Relaxed structures: CeC2

The outermost plane of Ce on both faces of a (110) film of CeC2 was replaced by Ca, Sr or La. The film has 12 atoms in its cell. They relaxed, at the in-plane lattice that an earlier step gave it.

A (110) film of CeC2, about 10 Å thick, relaxed in PBEsol (our DFT code):
12
Lattice="4.0791 0 0 -0.7121 4.0165 0 0 0 20.8617" pbc="T T F"
C 3.581 0.418 6.466
C -0.214 3.599 6.466
Ce 1.684 2.008 6.631
C 2.192 1.582 9.106
C 1.175 2.435 9.106
Ce 0 0 9.179
Ce 1.684 2.008 11.683
C 3.57 0.427 11.756
C -0.203 3.59 11.756
Ce 0 0 14.23
C 2.182 1.591 14.396
C 1.185 2.426 14.396

A (110) film of CeC2, about 10 Å thick, relaxed in r2SCAN (VASP):
12
Lattice="4.0791 0 0 -0.7121 4.0165 0 0 0 20.8617" pbc="T T F"
C 3.583 0.416 6.375
C -0.216 3.601 6.375
Ce 1.684 2.008 6.559
C 2.19 1.584 9.078
C 1.177 2.433 9.078
Ce 0 0 9.155
Ce 1.684 2.008 11.706
C 3.573 0.425 11.783
C -0.206 3.592 11.783
Ce 0 0 14.303
C 2.179 1.593 14.487
C 1.188 2.424 14.487

A (110) film of CeC2, about 10 Å thick, with Ca for the outermost Ce, spin-polarized, relaxed in PBEsol (our DFT code):
12
Lattice="4.0791 0 0 -0.7121 4.0165 0 0 0 20.9298" pbc="T T F"
C 3.595 0.406 6.427
C -0.228 3.61 6.427
Ca 1.684 2.008 6.53
Ce 0 0 9.149
C 2.186 1.587 9.146
C 1.181 2.429 9.146
C 3.577 0.421 11.783
Ce 1.684 2.008 11.78
C -0.21 3.596 11.783
Ca 0 0 14.4
C 2.168 1.602 14.502
C 1.199 2.414 14.502

A (110) film of CeC2, about 10 Å thick, with Ca for the outermost Ce, spin-polarized, relaxed in r2SCAN (VASP) (doubtful):
12
Lattice="4.0791 0 0 -0.7121 4.0165 0 0 0 20.9298" pbc="T T F"
C 3.598 0.403 6.289
C -0.231 3.613 6.289
Ca 1.684 2.008 6.396
Ce 0 0 9.088
C 2.179 1.593 9.088
C 1.189 2.423 9.088
C 3.584 0.415 11.842
Ce 1.684 2.008 11.842
C -0.217 3.602 11.842
Ca 0 0 14.534
C 2.165 1.605 14.64
C 1.202 2.412 14.64

A (110) film of CeC2, about 10 Å thick, with Sr for the outermost Ce, spin-polarized, relaxed in PBEsol (our DFT code):
12
Lattice="4.0791 0 0 -0.7121 4.0165 0 0 0 20.9298" pbc="T T F"
C 3.599 0.403 6.404
Sr 1.684 2.008 6.367
C -0.232 3.614 6.404
Ce 0 0 9.142
C 2.185 1.588 9.154
C 1.182 2.429 9.154
C 3.578 0.42 11.776
Ce 1.684 2.008 11.788
C -0.211 3.596 11.776
C 2.164 1.605 14.526
C 1.203 2.411 14.526
Sr 0 0 14.563

A (110) film of CeC2, about 10 Å thick, with Sr for the outermost Ce, spin-polarized, relaxed in r2SCAN (VASP) (doubtful):
12
Lattice="4.0791 0 0 -0.7121 4.0165 0 0 0 20.9298" pbc="T T F"
Sr 1.684 2.008 6.231
C 3.602 0.4 6.253
C -0.235 3.617 6.253
Ce 0 0 9.076
C 2.178 1.594 9.099
C 1.189 2.423 9.099
C 3.585 0.414 11.831
C -0.218 3.602 11.831
Ce 1.684 2.008 11.854
Sr 0 0 14.699
C 2.161 1.608 14.677
C 1.206 2.408 14.677

A (110) film of CeC2, about 10 Å thick, with La for the outermost Ce, relaxed in PBEsol (our DFT code):
12
Lattice="4.0791 0 0 -0.7121 4.0165 0 0 0 20.9298" pbc="T T F"
C 3.59 0.41 6.36
C -0.223 3.607 6.36
La 1.684 2.008 6.557
Ce 0 0 9.196
C 2.19 1.583 9.151
C 1.177 2.433 9.151
Ce 1.684 2.008 11.734
C 3.572 0.425 11.779
C -0.205 3.592 11.779
La 0 0 14.373
C 2.172 1.599 14.57
C 1.195 2.418 14.57

A (110) film of CeC2, about 10 Å thick, with La for the outermost Ce, relaxed in r2SCAN (VASP):
12
Lattice="4.0791 0 0 -0.7121 4.0165 0 0 0 20.9298" pbc="T T F"
C 3.593 0.407 6.242
C -0.226 3.609 6.242
La 1.684 2.008 6.477
C 2.188 1.585 9.119
C 1.179 2.431 9.119
Ce 0 0 9.176
C 3.574 0.423 11.81
Ce 1.684 2.008 11.754
C -0.207 3.593 11.81
La 0 0 14.453
C 2.17 1.601 14.688
C 1.197 2.416 14.688
